Relaxed structures: TiAg3

In TiAg3, every Ti atom was replaced by Zr, Hf or Ta. Each began in the structure of TiAg3, and the atoms and the lattice relaxed within its symmetry.

TiAg3 (P4/nmm), relaxed in PBEsol (VASP):
{"group": "P4/nmm", "origin": 2, "cell": {"a": 2.851, "c": 16.333}, "sites": [["Ag", "2c", 0.25, 0.25, 0.1859], ["Ag", "2c", 0.25, 0.25, 0.4374], ["Ag", "2c", 0.25, 0.25, 0.6878], ["Ti", "2c", 0.25, 0.25, 0.9422]]}

ZrAg3 (P4/nmm), relaxed in PBEsol (VASP):
{"group": "P4/nmm", "origin": 2, "cell": {"a": 2.959, "c": 16.42}, "sites": [["Ag", "2c", 0.25, 0.25, 0.2051], ["Ag", "2c", 0.25, 0.25, 0.441], ["Ag", "2c", 0.25, 0.25, 0.6764], ["Zr", "2c", 0.25, 0.25, 0.9301]]}

HfAg3 (P4/nmm), relaxed in PBEsol (VASP):
{"group": "P4/nmm", "origin": 2, "cell": {"a": 2.998, "c": 15.926}, "sites": [["Ag", "2c", 0.25, 0.25, 0.2015], ["Ag", "2c", 0.25, 0.25, 0.4405], ["Ag", "2c", 0.25, 0.25, 0.678], ["Hf", "2c", 0.25, 0.25, 0.933]]}

TaAg3 (P4/nmm), unstable to distortion according to a learned potential, relaxed in r2SCAN (VASP):
{"group": "P4/nmm", "origin": 2, "cell": {"a": 2.836, "c": 17.314}, "sites": [["Ag", "2c", 0.25, 0.25, 0.1921], ["Ag", "2c", 0.25, 0.25, 0.439], ["Ag", "2c", 0.25, 0.25, 0.6842], ["Ta", "2c", 0.25, 0.25, 0.9357]]}

TaAg3 (P4/nmm), unstable to distortion according to a learned potential, relaxed in PBEsol (VASP):
{"group": "P4/nmm", "origin": 2, "cell": {"a": 2.819, "c": 16.941}, "sites": [["Ag", "2c", 0.25, 0.25, 0.1929], ["Ag", "2c", 0.25, 0.25, 0.439], ["Ag", "2c", 0.25, 0.25, 0.6837], ["Ta", "2c", 0.25, 0.25, 0.9348]]}

HfAg3 (P4/nmm), held on the lattice of TiAg3, relaxed in r2SCAN (VASP):
{"group": "P4/nmm", "origin": 2, "cell": {"a": 2.883, "c": 16.573}, "sites": [["Ag", "2c", 0.25, 0.25, 0.1992], ["Ag", "2c", 0.25, 0.25, 0.44], ["Ag", "2c", 0.25, 0.25, 0.6799], ["Hf", "2c", 0.25, 0.25, 0.9343]]}

HfAg3 (P4/nmm), held on the lattice of TiAg3, relaxed in PBEsol (VASP):
{"group": "P4/nmm", "origin": 2, "cell": {"a": 2.851, "c": 16.334}, "sites": [["Ag", "2c", 0.25, 0.25, 0.2005], ["Ag", "2c", 0.25, 0.25, 0.4402], ["Ag", "2c", 0.25, 0.25, 0.6791], ["Hf", "2c", 0.25, 0.25, 0.9328]]}
